Cubic Ti4PdPt3Sn4 from first principles

This crystal was derived from TiPtGe (F-43m) by replacing 25% of the Pt by Pd in an ordered pattern, then replacing Ge by Sn.

Method
PBEsol: plane-wave DFT (VASP), gave the structure
PBE0: hybrid DFT (VASP), at the PBEsol geometry
PET-MAD-S 1.6: machine-learned potential, relaxed for itself
GLLB-SC: DFT with a model potential (GPAW), at the PBEsol geometry

Computing times, on virtual CPUs of a shared Intel Xeon server
Method | k-points | One run
PBEsol (VASP) | 5×5×5 | not given
GLLB-SC (GPAW) | 5×5×5 | 4.2 min on 2 CPUs
PBE0 (VASP) | 3×3×3 | not given
PET-MAD-S 1.6 | n/a | under 1 s on 1 CPU
One run is the wall time to compute the 12-atom cell from scratch, at fixed geometry with those k-points, plus any analysis of its bands, orbitals and charges, which differs between methods.

Spin-orbit coupling is left out of the properties listed below, though the crystal holds Pt.

Properties
Property | Method and value
Band gap (eV) | PBEsol gives 0.75, PBE0 gives 1.80, GLLB-SC gives 0.95
Formation energy (eV/atom) | PBEsol gives −0.803, PET-MAD-S 1.6 gives −0.849
Volume per atom (Å³) | PBEsol gives 19.37, PET-MAD-S 1.6 gives 19.74
Bulk modulus (GPa) | PBEsol gives 147, PET-MAD-S 1.6 gives 132
Harmonic-mean electron mass (m_e) | PBEsol gives 1.314, GLLB-SC gives 1.041
Harmonic-mean hole mass (m_e) | PBEsol gives 0.78, GLLB-SC gives 0.78
Shear modulus (GPa) | PBEsol gives 59, PET-MAD-S 1.6 gives 56

In PBEsol the gap is direct; the valence edge is mainly Ti d.

Stability
At 0 K, PBEsol finds no imaginary vibration at the zone centre.

Structure
data_Ti4PdPt3Sn4
_symmetry_space_group_name_H-M 'P-43m'
_symmetry_Int_Tables_number 215
_cell_length_a 6.149
_cell_length_b 6.149
_cell_length_c 6.149
_cell_angle_alpha 90
_cell_angle_beta 90
_cell_angle_gamma 90
loop_
_atom_site_label
_atom_site_fract_x
_atom_site_fract_y
_atom_site_fract_z
Ti1 0.2479 0.2479 0.2479
Sn1 0.2527 0.2527 0.7473
Pd1 0.5 0.5 0.5
Pt1 0 0 0.5